Tetragonal LuTa2Ge2 from first principles

This crystal was derived from LaTa2Ge2 (I4/mmm) by replacing La by Lu.

Method
Structure relaxed by r2SCAN in our DFT code. Relaxed separately: PBEsol (our DFT code).

Computing times, on virtual CPUs of a shared AMD EPYC server
Method | k-points | One run
r2SCAN (our DFT code) | 9×9×9 | 26 s on 1 CPU
PBEsol (our DFT code) | 9×9×9 | 29 s on 1 CPU
SCAN (GPAW) | 9×9×9 | not given
HSE06 (our DFT code) | 7×7×7 | 41 s on 4 CPUs
One run is the wall time to compute the 5-atom cell from scratch, at fixed geometry with those k-points, plus any analysis of its bands, orbitals and charges, which differs between methods.

The plasma energy is the unscreened one, from the bands' slopes on the Fermi surface, which was sampled on a fine grid of its own, and not on the k-mesh. It is not the plasmon's energy, which is shifted by transitions between bands. Among metals that have been measured, Drude fits to optical data mostly come within 10% of such values for simple and noble metals. They are up to about 40% lower for transition metals and their compounds, and lower still for strongly correlated ones. The mean over directions is a root mean square, and can be far from the value in any one direction: here the values in the basal plane and along c differ by a factor of up to 2.0. Spin-orbit coupling can matter with Ta: in tests on metals with 5d elements, it lowered the plasma energy by 5% typically and 17% at most. The product ρλ of resistivity and mean free path follows from the Fermi surface alone, which was sampled on a fine grid of its own, and not on the k-mesh. It assumes one mean free path λ for all electrons, and gives neither ρ nor λ by itself. The smaller it is, the less resistivity a thin film's or wire's surfaces add. As a guide to real films it is rough: among metals that have been measured, fits to resistivity against thickness match it for some, and are larger for most, at times tenfold. The mean over directions is a harmonic one, and can be far from the value in any one direction: here the values in the basal plane and along c differ by a factor of up to 2.5. Spin-orbit coupling can matter with Ta: in tests on W and Pt, it raised ρλ by 10 to 25%.

Structure
The crystal is tetragonal (I4/mmm). Its primitive cell in JSON:
{"lattice_angstrom": [[-3.999, 0.0, 0.0], [0.0, 3.999, 0.0], [1.9995, -1.9995, -5.9276]], "species": ["Ge", "Ge", "Lu", "Ta", "Ta"], "fractional": [[0.602, 0.602, 0.204], [0.398, 0.398, 0.796], [0.0, 0.0, 0.0], [0.75, 0.25, 0.5], [0.25, 0.75, 0.5]]}

Stability
At 0 K, PBEsol finds it unstable against strain.

Properties
Property | r2SCAN | PBEsol
Formation energy (eV/atom) | −0.529 | −0.502
Volume per atom (Å³) | 18.96 | 18.59
Drude plasma energy (mean over directions), in eV | 4.23 | 4.32
Resistivity times mean free path, ρλ (mean over directions), in 10⁻¹⁶ Ω m² | 19.9 | 18.8

It has no band gap in r2SCAN, and the states at the Fermi level are mainly Ta d and Lu d. It has none in HSE06 either.